Relaxed structures: CsPbCO3H

Hydrostatic pressure was applied to CsPbCO3H. The atoms and the lattice relaxed at each pressure.

CsPbCO3H (P-6m2), unstable to distortion according to a learned potential, relaxed in r2SCAN (VASP):
{"group": "P-6m2", "cell": {"a": 5.457, "c": 4.869}, "sites": [["C", "1b", 0, 0, 0.5], ["Cs", "1e", "2/3", "1/3", 0], ["H", "1c", "1/3", "2/3", 0], ["O", "3k", 0.2738, 0.1369, 0.5], ["Pb", "1d", "1/3", "2/3", 0.5]]}

CsPbCO3H (P-6m2), unstable to distortion according to a learned potential, relaxed in PBEsol (Quantum ESPRESSO):
{"group": "P-6m2", "cell": {"a": 5.411, "c": 4.82}, "sites": [["C", "1b", 0, 0, 0.5], ["Cs", "1e", "2/3", "1/3", 0], ["H", "1c", "1/3", "2/3", 0], ["O", "3k", 0.2757, 0.1378, 0.5], ["Pb", "1d", "1/3", "2/3", 0.5]]}

CsPbCO3H (P-6m2), unstable to distortion according to a learned potential, relaxed in LDA (CP2K):
{"group": "P-6m2", "cell": {"a": 5.346, "c": 4.703}, "sites": [["C", "1b", 0, 0, 0.5], ["Cs", "1e", "2/3", "1/3", 0], ["H", "1c", "1/3", "2/3", 0], ["O", "3k", 0.2782, 0.1391, 0.5], ["Pb", "1d", "1/3", "2/3", 0.5]]}

CsPbCO3H (P-6m2), at 1.5 GPa, relaxed in r2SCAN (VASP):
{"group": "P-6m2", "cell": {"a": 5.407, "c": 4.8}, "sites": [["C", "1b", 0, 0, 0.5], ["Cs", "1e", "2/3", "1/3", 0], ["H", "1c", "1/3", "2/3", 0], ["O", "3k", 0.2759, 0.138, 0.5], ["Pb", "1d", "1/3", "2/3", 0.5]]}

CsPbCO3H (P-6m2), at 1.5 GPa, relaxed in PBEsol (Quantum ESPRESSO):
{"group": "P-6m2", "cell": {"a": 5.363, "c": 4.749}, "sites": [["C", "1b", 0, 0, 0.5], ["Cs", "1e", "2/3", "1/3", 0], ["H", "1c", "1/3", "2/3", 0], ["O", "3k", 0.2778, 0.1389, 0.5], ["Pb", "1d", "1/3", "2/3", 0.5]]}

CsPbCO3H (P-6m2), at 1.5 GPa, relaxed in LDA (CP2K):
{"group": "P-6m2", "cell": {"a": 5.302, "c": 4.653}, "sites": [["C", "1b", 0, 0, 0.5], ["Cs", "1e", "2/3", "1/3", 0], ["H", "1c", "1/3", "2/3", 0], ["O", "3k", 0.2801, 0.1401, 0.5], ["Pb", "1d", "1/3", "2/3", 0.5]]}

CsPbCO3H (P-6m2), at 3 GPa, relaxed in r2SCAN (VASP):
{"group": "P-6m2", "cell": {"a": 5.364, "c": 4.742}, "sites": [["C", "1b", 0, 0, 0.5], ["Cs", "1e", "2/3", "1/3", 0], ["H", "1c", "1/3", "2/3", 0], ["O", "3k", 0.2778, 0.1389, 0.5], ["Pb", "1d", "1/3", "2/3", 0.5]]}

CsPbCO3H (P-6m2), at 3 GPa, relaxed in PBEsol (Quantum ESPRESSO):
{"group": "P-6m2", "cell": {"a": 5.319, "c": 4.691}, "sites": [["C", "1b", 0, 0, 0.5], ["Cs", "1e", "2/3", "1/3", 0], ["H", "1c", "1/3", "2/3", 0], ["O", "3k", 0.2798, 0.1399, 0.5], ["Pb", "1d", "1/3", "2/3", 0.5]]}

CsPbCO3H (P-6m2), at 3 GPa, relaxed in LDA (CP2K):
{"group": "P-6m2", "cell": {"a": 5.263, "c": 4.61}, "sites": [["C", "1b", 0, 0, 0.5], ["Cs", "1e", "2/3", "1/3", 0], ["H", "1c", "1/3", "2/3", 0], ["O", "3k", 0.2819, 0.1409, 0.5], ["Pb", "1d", "1/3", "2/3", 0.5]]}

CsPbCO3H (P-6m2), at 4.5 GPa, relaxed in r2SCAN (VASP):
{"group": "P-6m2", "cell": {"a": 5.326, "c": 4.692}, "sites": [["C", "1b", 0, 0, 0.5], ["Cs", "1e", "2/3", "1/3", 0], ["H", "1c", "1/3", "2/3", 0], ["O", "3k", 0.2795, 0.1397, 0.5], ["Pb", "1d", "1/3", "2/3", 0.5]]}

CsPbCO3H (P-6m2), at 4.5 GPa, relaxed in PBEsol (Quantum ESPRESSO):
{"group": "P-6m2", "cell": {"a": 5.282, "c": 4.641}, "sites": [["C", "1b", 0, 0, 0.5], ["Cs", "1e", "2/3", "1/3", 0], ["H", "1c", "1/3", "2/3", 0], ["O", "3k", 0.2814, 0.1407, 0.5], ["Pb", "1d", "1/3", "2/3", 0.5]]}

CsPbCO3H (P-6m2), at 4.5 GPa, relaxed in LDA (CP2K):
{"group": "P-6m2", "cell": {"a": 5.228, "c": 4.572}, "sites": [["C", "1b", 0, 0, 0.5], ["Cs", "1e", "2/3", "1/3", 0], ["H", "1c", "1/3", "2/3", 0], ["O", "3k", 0.2834, 0.1417, 0.5], ["Pb", "1d", "1/3", "2/3", 0.5]]}
